Relaxed structures: AgNO3

In AgNO3, every Ag atom was replaced by Li, Na or Hg. Each began in the structure of AgNO3, and the atoms and the lattice relaxed within its symmetry.

AgNO3 (R3m), unstable to distortion according to a learned potential, relaxed in r2SCAN (VASP):
{"group": "R3m", "cell": {"a": 5.089, "c": 8.121}, "sites": [["Ag", "3a", 0, 0, 0.9962], ["N", "3a", 0, 0, 0.5744], ["O", "9b", 0.1901, 0.3802, 0.2436]]}

AgNO3 (R3m), unstable to distortion according to a learned potential, relaxed in PBEsol (VASP):
{"group": "R3m", "cell": {"a": 5.047, "c": 8.168}, "sites": [["Ag", "3a", 0, 0, 0.9992], ["N", "3a", 0, 0, 0.5736], ["O", "9b", 0.1887, 0.3774, 0.2429]]}

LiNO3 (R3m), unstable to distortion according to a learned potential, relaxed in r2SCAN (VASP):
{"group": "R3m", "cell": {"a": 4.944, "c": 7.767}, "sites": [["Li", "3a", 0, 0, 0.0689], ["N", "3a", 0, 0, 0.5556], ["O", "9b", 0.1869, 0.3737, 0.2256]]}

LiNO3 (R3m), unstable to distortion according to a learned potential, relaxed in PBEsol (VASP):
{"group": "R3m", "cell": {"a": 4.958, "c": 7.812}, "sites": [["Li", "3a", 0, 0, 0.069], ["N", "3a", 0, 0, 0.5557], ["O", "9b", 0.187, 0.374, 0.2256]]}

NaNO3 (R3m), unstable to distortion according to a learned potential, relaxed in r2SCAN (VASP):
{"group": "R3m", "cell": {"a": 5.028, "c": 8.059}, "sites": [["N", "3a", 0, 0, 0.5705], ["Na", "3a", 0, 0, 0.0124], ["O", "9b", 0.1888, 0.3776, 0.2395]]}

NaNO3 (R3m), unstable to distortion according to a learned potential, relaxed in PBEsol (VASP):
{"group": "R3m", "cell": {"a": 5.061, "c": 8.193}, "sites": [["N", "3a", 0, 0, 0.5702], ["Na", "3a", 0, 0, 0.0138], ["O", "9b", 0.1895, 0.379, 0.2391]]}

HgNO3 (R3m), unstable to distortion according to a learned potential, relaxed in PBEsol (VASP):
{"group": "R3m", "cell": {"a": 5.188, "c": 8.823}, "sites": [["Hg", "3a", 0, 0, 0.0023], ["N", "3a", 0, 0, 0.5732], ["O", "9b", 0.1918, 0.3836, 0.242]]}

NaNO3 (R3m), held on the lattice of AgNO3, relaxed in r2SCAN (VASP):
{"group": "R3m", "cell": {"a": 5.089, "c": 8.119}, "sites": [["N", "3a", 0, 0, 0.5699], ["Na", "3a", 0, 0, 0.0149], ["O", "9b", 0.1904, 0.3809, 0.2389]]}

NaNO3 (R3m), held on the lattice of AgNO3, relaxed in PBEsol (VASP):
{"group": "R3m", "cell": {"a": 5.047, "c": 8.166}, "sites": [["N", "3a", 0, 0, 0.5704], ["Na", "3a", 0, 0, 0.0131], ["O", "9b", 0.1891, 0.3783, 0.2393]]}
